Relaxed structures: HoOH

Superlattices of HoOH and LaOH were built with (001) interfaces. Each has n planes of Ho and then n of La, and n was varied. Each stands free: its atoms and lattice relaxed, so the two kinds of layer share one in-plane lattice. The two pure crystals are given unstrained, in the same structure.

HoOH (F-43m), spin-polarized, relaxed in r2SCAN (VASP):
{"group": "F-43m", "cell": {"a": 5.255}, "sites": [["H", "4d", 0.25, 0.25, 0.75], ["Ho", "4a", 0, 0, 0], ["O", "4c", 0.25, 0.25, 0.25]]}

LaOH (F-43m), relaxed in PBEsol (VASP):
{"group": "F-43m", "cell": {"a": 5.617}, "sites": [["H", "4d", 0.25, 0.25, 0.75], ["La", "4a", 0, 0, 0], ["O", "4c", 0.25, 0.25, 0.25]]}

LaOH (F-43m), relaxed in SOGGA11 (VASP):
{"group": "F-43m", "cell": {"a": 5.642}, "sites": [["H", "4d", 0.25, 0.25, 0.75], ["La", "4a", 0, 0, 0], ["O", "4c", 0.25, 0.25, 0.25]]}
